Relaxed structures: HfZrSnO6

Hydrostatic pressure was applied to HfZrSnO6. The atoms and the lattice relaxed at each pressure.

HfZrSnO6 (P3m1), at 2.5 GPa, relaxed in PBE (VASP):
{"group": "P3m1", "cell": {"a": 3.564, "c": 9.025}, "sites": [["Hf", "1c", "2/3", "1/3", 0.6646], ["O", "1a", 0, 0, 0.2515], ["O", "1a", 0, 0, 0.7473], ["O", "1b", "1/3", "2/3", 0.0843], ["O", "1b", "1/3", "2/3", 0.583], ["O", "1c", "2/3", "1/3", 0.4215], ["O", "1c", "2/3", "1/3", 0.9127], ["Sn", "1a", 0, 0, 0.9983], ["Zr", "1b", "1/3", "2/3", 0.3367]]}

HfZrSnO6 (P3m1), at 5 GPa, relaxed in PBE (VASP):
{"group": "P3m1", "cell": {"a": 3.554, "c": 8.985}, "sites": [["Hf", "1c", "2/3", "1/3", 0.6648], ["O", "1a", 0, 0, 0.2511], ["O", "1a", 0, 0, 0.7477], ["O", "1b", "1/3", "2/3", 0.0842], ["O", "1b", "1/3", "2/3", 0.5831], ["O", "1c", "2/3", "1/3", 0.4213], ["O", "1c", "2/3", "1/3", 0.9129], ["Sn", "1a", 0, 0, 0.9984], ["Zr", "1b", "1/3", "2/3", 0.3365]]}

HfZrSnO6 (P3m1), at 7.5 GPa, relaxed in PBE (VASP):
{"group": "P3m1", "cell": {"a": 3.543, "c": 8.947}, "sites": [["Hf", "1c", "2/3", "1/3", 0.665], ["O", "1a", 0, 0, 0.2507], ["O", "1a", 0, 0, 0.748], ["O", "1b", "1/3", "2/3", 0.0842], ["O", "1b", "1/3", "2/3", 0.5832], ["O", "1c", "2/3", "1/3", 0.4212], ["O", "1c", "2/3", "1/3", 0.9131], ["Sn", "1a", 0, 0, 0.9985], ["Zr", "1b", "1/3", "2/3", 0.3362]]}
